Crystal record: YZnGaO4 (R3m)

The starting structure is that of InGaZnO4 (R3m), with In replaced by Y.

How was it computed?
PBEsol: plane-wave DFT (Quantum ESPRESSO), gave the structure
HSE06: hybrid DFT (VASP), at the PBEsol geometry
SevenNet-0: machine-learned potential, relaxed for itself

Computing times, on virtual CPUs of a shared server
Method | k-points | One run
PBEsol (Quantum ESPRESSO) | 9×9×9 | 2.4 min on 6 CPUs
r2SCAN (VASP) | 9×9×9 | not given
HSE06 (VASP) | 5×5×5 | not given
SevenNet-0 | n/a | under 1 s on 1 CPU
One run is the wall time to compute the 7-atom cell from scratch, at fixed geometry with those k-points, plus any analysis of its bands, orbitals and charges, which differs between methods.

The HSE06 k-mesh misses a band edge, which was reached by a step of 0.08 eV along the PBEsol bands. In PBEsol, the valence edge lies off the points of symmetry and was only roughly located, which at times puts the hole mass 10% or more off.

Where are the atoms?
The crystal is trigonal (R3m). Its primitive cell in POSCAR format:
YZnGaO4
1.0
-3.4427 0 0
-1.7213 0 -2.9814
1.7213 -8.3429 0.9938
O Zn Ga Y
4 1 1 1
Direct
0.7055 0.7055 0.1164
0.288 0.288 0.8639
0.8784 0.8784 0.6352
0.1351 0.1351 0.4052
0.7837 0.7837 0.3512
0.2122 0.2122 0.6366
0.9972 0.9972 0.9915

Y has 6 O at 2.24 to 2.25 Å; Zn has 5 O at 1.96 to 2.37 Å; Ga has 5 O at 1.90 to 1.99 Å.

What does the calculation predict?
Property | Method and value
Band gap (eV) | PBEsol gives 2.33, HSE06 gives 4.06
Formation energy (eV/atom) | PBEsol gives −2.412, SevenNet-0 gives −2.366
Volume per atom (Å³) | PBEsol gives 12.23, SevenNet-0 gives 12.77
Bulk modulus (GPa) | SevenNet-0 gives 148
Harmonic-mean electron mass (m_e) | PBEsol gives 0.343
Harmonic-mean hole mass (m_e) | PBEsol gives 1.63

In PBEsol the gap is indirect; the valence edge is mainly O p.

What is known of its stability?
At 0 K, local-orbital PBE in the program CP2K finds no imaginary vibration at the zone centre.